LaRe2SiC (Cmcm)

The starting structure is that of YRe2SiC (Cmcm), with Y replaced by La.

Structure relaxed by PBE in the program VASP. Relaxed separately: the machine-learned potential SevenNet-l3i5.

Computing times, on virtual CPUs of a shared server
Method | k-points | One run
PBE (VASP) | 8×8×4 | 3 min on 6 CPUs
r2SCAN+rVV10 (VASP) | 8×8×4 | 13 min on 6 CPUs
SevenNet-l3i5 | n/a | under 1 s on 1 CPU
One run is the wall time to compute the 10-atom cell from scratch, at fixed geometry with those k-points, plus any analysis of its bands, orbitals and charges, which differs between methods.

A machine-learned potential finds that this structure, once disturbed, distorts and gains at least 22 meV per atom. The density of states is a broadened average over interpolated bands, and can be 20% or more from the value at the Fermi level itself. The formation energy's elemental references include diamond-cubic C.

The crystal is orthorhombic, Cmcm (No. 63), with a = 4.085 Å, b = 10.998 Å, c = 7.382 Å. Its sites are C 4a (0, 0, 0); Si 4c (0, 0.7349, 1/4); La 4c (0, 0.4570, 1/4); Re 8f (0, 0.1749, 0.062).

Method | Formation energy (eV/atom) | Volume per atom (Å³) | Bulk modulus (GPa) | Density of states at E_F (states/eV per atom)
PBE | −0.429 | 16.58 | n/a | 0.50
SevenNet-l3i5 | −0.458 | 16.58 | 201 | n/a

It has no band gap in PBE, and the states at the Fermi level are mainly Re d.

At 0 K, SevenNet-l3i5 finds no imaginary vibration in a supercell of 80 atoms.